Computed properties of Pt2CuAl4 (P4/mmm)

Pt2CuAl4 was built from Pd2CuAl4 (P4/mmm) by replacing Pd by Pt.

Method
We optimised the atoms and lattice with plane-wave r2SCAN in our DFT code, keeping the symmetry. For comparison we relaxed it with PBEsol (our DFT code) and the machine-learned potential PET-MAD-S 1.6.

Computing times, on virtual CPUs of a shared AMD EPYC server
Method | k-points | One run
r2SCAN (our DFT code) | 9×9×6 | 43 s on 1 CPU
PBEsol (our DFT code) | 9×9×6 | 30 s on 1 CPU
MS2 (GPAW) | 9×9×6 | not given
OFR2 (VASP) | 9×9×6 | not given
HSE06 (our DFT code) | 7×7×5 | 62 s on 2 CPUs
HSE12 (our DFT code) | 7×7×5 | 84 s on 2 CPUs
PET-MAD-S 1.6 | n/a | under 1 s on 1 CPU
One run is the wall time to compute the 7-atom cell from scratch, at fixed geometry with those k-points, plus any analysis of its bands, orbitals and charges, which differs between methods.

The resistivity is only the part that phonons cause in a perfect, ordered crystal, by the Boltzmann equation with harmonic phonons and no thermal expansion. In tests, half of 74 compounds measured 1.1 to 2 times r2SCAN's value, or 1.2 to 2.1 times PBEsol's, in part from their defects. A quarter measured more, carbides often several times as much, and a few about a third less than was computed. Spin-orbit coupling is left out, and can matter with Pt: in tests with Ta, W, Re, Ir and Pt, leaving it out put the resistivity 4 to 36% low. The mean over directions is the inverse of the mean conductivity, and is near a polycrystal's value.

Structure
The crystal is tetragonal (P4/mmm). Its primitive cell in extended XYZ format, in Å:
7
Lattice="4.1966 0 0 0 4.1966 0 0 0 6.027" pbc="T T T"
Al 0 2.098 1.446
Al 0 2.098 4.581
Al 2.098 0 1.446
Al 2.098 0 4.581
Cu 0 0 3.013
Pt 0 0 0
Pt 2.098 2.098 3.013

Properties
Property | r2SCAN | PBEsol | PET-MAD-S 1.6
Formation energy (eV/atom) | −0.828 | −0.759 | −0.830
Volume per atom (Å³) | 15.16 | 15.10 | 15.22
Resistivity from phonons at 300 K (mean over directions), in μΩ cm | 8.81 | 9.29 | n/a
Bulk modulus (GPa) | n/a | 156 | 134

It has no band gap in r2SCAN, and the states at the Fermi level are mainly Al p. It has none in HSE06 or HSE12 either. The force field EAM has no result, as it relaxes the crystal to another structure.

Stability
At 0 K, r2SCAN finds no imaginary vibration in a supercell of 126 atoms.